Relaxed structures: FePd

Biaxial strain was applied to FePd in the (0001) plane. Positive strain is tensile. Indices refer to the conventional cell of the ordered crystal (R-3m). On the cubic axes of the simpler crystal in which Fe and Pd aren't told apart, (0001) is of the type {111}. The atoms and the rest of the lattice relaxed, so that the only stress is the imposed one.

FePd (R-3m), -1% biaxial strain in the (0001) plane, spin-polarized, relaxed in PBEsol (GPAW):
{"group": "R-3m", "cell": {"a": 2.653, "c": 12.974}, "sites": [["Fe", "3b", 0, 0, 0.5], ["Pd", "3a", 0, 0, 0]]}

FePd (R-3m), -2% biaxial strain in the (0001) plane, spin-polarized, relaxed in PBEsol (GPAW):
{"group": "R-3m", "cell": {"a": 2.626, "c": 13.061}, "sites": [["Fe", "3b", 0, 0, 0.5], ["Pd", "3a", 0, 0, 0]]}

FePd (R-3m), -3% biaxial strain in the (0001) plane, spin-polarized, relaxed in PBEsol (GPAW):
{"group": "R-3m", "cell": {"a": 2.599, "c": 13.145}, "sites": [["Fe", "3b", 0, 0, 0.5], ["Pd", "3a", 0, 0, 0]]}

FePd (R-3m), -3% biaxial strain in the (0001) plane, other dimensions held, spin-polarized, relaxed in PBEsol (GPAW):
{"group": "R-3m", "cell": {"a": 2.599, "c": 12.884}, "sites": [["Fe", "3b", 0, 0, 0.5], ["Pd", "3a", 0, 0, 0]]}
